Relaxed structures: Li4NpO5

One point defect at a time was put into Li4NpO5: Li vacancy; O vacancy (next to 5 Li and 1 Np). The perfect cell has 30 atoms. In each cell the atoms and the lattice relaxed.

Li4NpO5 (I4/m), spin-polarized, relaxed in PBEsol (our DFT code):
{"group": "I4/m", "cell": {"a": 6.648, "c": 4.391}, "sites": [["Li", "8h", 0.0871, 0.3108, 0.5], ["Np", "2a", 0, 0, 0], ["O", "2b", 0, 0, 0.5], ["O", "8h", 0.088, 0.2865, 0]]}

Li4NpO5 (I4/m), spin-polarized, relaxed in PBEsol+U+D4 (our DFT code):
{"group": "I4/m", "cell": {"a": 6.605, "c": 4.396}, "sites": [["Li", "8h", 0.0866, 0.3109, 0.5], ["Np", "2a", 0, 0, 0], ["O", "2b", 0, 0, 0.5], ["O", "8h", 0.0891, 0.2881, 0]]}

Li4NpO5 (I4/m), spin-polarized, relaxed in r2SCAN (VASP):
{"group": "I4/m", "cell": {"a": 6.643, "c": 4.398}, "sites": [["Li", "8h", 0.0859, 0.6883, 0.5], ["Np", "2a", 0, 0, 0], ["O", "2b", 0, 0, 0.5], ["O", "8h", 0.0885, 0.7129, 0]]}

A neutral Li vacancy in Li4NpO5 (I4/m), 30-atom cell, spin-polarized, relaxed in PBEsol (our DFT code):
29
Lattice="-6.7297 0.0464 0 0.0462 -6.5675 0 3.3418 3.2606 6.5712" pbc="T T T"
Np -6.629 -6.516 0
O -1.759 -6.01 0
O -6.169 -4.616 0
Li -1.294 -3.882 0
O -3.322 -3.159 0
Li -5.425 -2.703 0
O -0.531 -1.881 0
Li -2.86 -1.133 0
O -4.854 -0.593 0
Li 0.602 -4.541 2.211
O -1.444 -3.867 2.162
Np -3.353 -3.284 2.167
O -5.256 -2.701 2.181
Li -0.55 -2.046 2.179
O -2.793 -1.381 2.175
Li -4.633 -0.513 2.188
O 0.028 0.017 2.208
Li -2.087 0.601 2.165
O -3.909 -5.15 2.326
O -0.567 -1.89 4.246
Li -1.245 -3.82 4.383
O -3.314 -3.244 4.363
Li 1.301 -2.706 4.406
Li -2.786 -1.234 4.361
O 1.897 -0.606 4.409
Np -0.011 -0.024 4.405
O -1.914 0.56 4.39
Li -3.938 1.261 4.392
O 0.549 1.88 4.396

A neutral Li vacancy in Li4NpO5 (I4/m), 30-atom cell, spin-polarized, relaxed in PBEsol+U+D4 (our DFT code):
29
Lattice="-6.6737 0.0467 0 0.0465 -6.5212 0 3.3136 3.2372 6.5893" pbc="T T T"
Np -6.574 -6.464 0
O -1.735 -5.964 0
O -6.115 -4.59 0
Li -1.31 -3.853 0
O -3.292 -3.13 0
Li -5.354 -2.691 0
O -0.52 -1.853 0
Li -2.824 -1.151 0
O -4.822 -0.568 0
Li 0.589 -4.496 2.247
O -1.405 -3.858 2.161
Np -3.325 -3.262 2.174
O -5.239 -2.661 2.179
Li -0.541 -2.041 2.212
O -2.754 -1.353 2.17
Li -4.592 -0.518 2.227
O 0.028 0.017 2.184
Li -2.076 0.599 2.212
O -3.892 -5.13 2.327
O -0.579 -1.893 4.262
Li -2.771 -1.212 4.342
Li -1.232 -3.802 4.362
O -3.285 -3.22 4.406
Li 1.284 -2.685 4.377
O 1.909 -0.621 4.428
Np -0.011 -0.025 4.416
O -1.925 0.576 4.41
Li -3.901 1.243 4.377
O 0.559 1.884 4.419

A neutral O vacancy (next to 5 Li and 1 Np) in Li4NpO5 (I4/m), 30-atom cell, spin-polarized, relaxed in PBEsol (our DFT code):
29
Lattice="-6.6876 -0.0237 0 -0.0237 -6.676 0 3.3557 3.3499 6.5883" pbc="T T T"
Li -4.183 -5.325 0
O -6.144 -4.782 0
Li -1.19 -3.706 0
O -3.319 -3.402 0
Li -5.392 -2.734 0
O -0.574 -1.892 0
Li -2.934 -1.416 0
O -4.702 -0.574 0
Np -6.68 -0.024 0
O -2.718 -1.431 2.13
Li -4.552 -0.591 2.111
O -3.914 -5.305 2.181
Li 0.546 -4.597 2.171
O -1.402 -3.959 2.164
Np -3.32 -3.374 2.199
O -5.252 -2.787 2.162
Li -0.623 -2.057 2.185
O -0.048 0.012 2.183
Li -2.124 0.528 2.469
Li 1.208 -2.798 4.119
O -3.404 -3.338 4.405
O -0.558 -1.955 4.407
Li -2.786 -1.271 4.417
O 1.954 -0.609 4.424
Np 0.036 -0.024 4.389
O -1.896 0.563 4.427
Li -3.955 1.269 4.404
Li -1.22 -3.917 4.477
O 0.638 1.919 4.459

A neutral O vacancy (next to 5 Li and 1 Np) in Li4NpO5 (I4/m), 30-atom cell, spin-polarized, relaxed in r2SCAN (VASP):
29
Lattice="-6.6796 -0.0564 0 -0.0562 -6.7021 0 3.3679 3.3793 6.6104" pbc="T T T"
Li -4.204 -5.361 0
O -6.174 -4.832 0
Li -1.204 -3.713 0
O -3.33 -3.433 0
Li -5.41 -2.803 0
O -0.599 -1.887 0
Li -2.933 -1.453 0
O -4.693 -0.595 0
Np -6.667 -0.058 0
O -2.714 -1.441 2.132
Li -4.525 -0.585 2.119
O -3.934 -5.353 2.17
Li 0.522 -4.599 2.172
O -1.4 -3.962 2.166
Np -3.328 -3.402 2.204
O -5.275 -2.829 2.161
Li -0.63 -2.072 2.194
O -0.059 0.016 2.154
Li -2.139 0.47 2.495
Li 1.173 -2.853 4.116
O -0.566 -1.974 4.44
Li -2.79 -1.276 4.439
O 1.968 -0.583 4.444
Np 0.04 -0.023 4.406
O -1.907 0.55 4.449
Li -3.941 1.251 4.416
Li -1.213 -3.908 4.492
O -3.427 -3.363 4.456
O 0.654 1.938 4.479
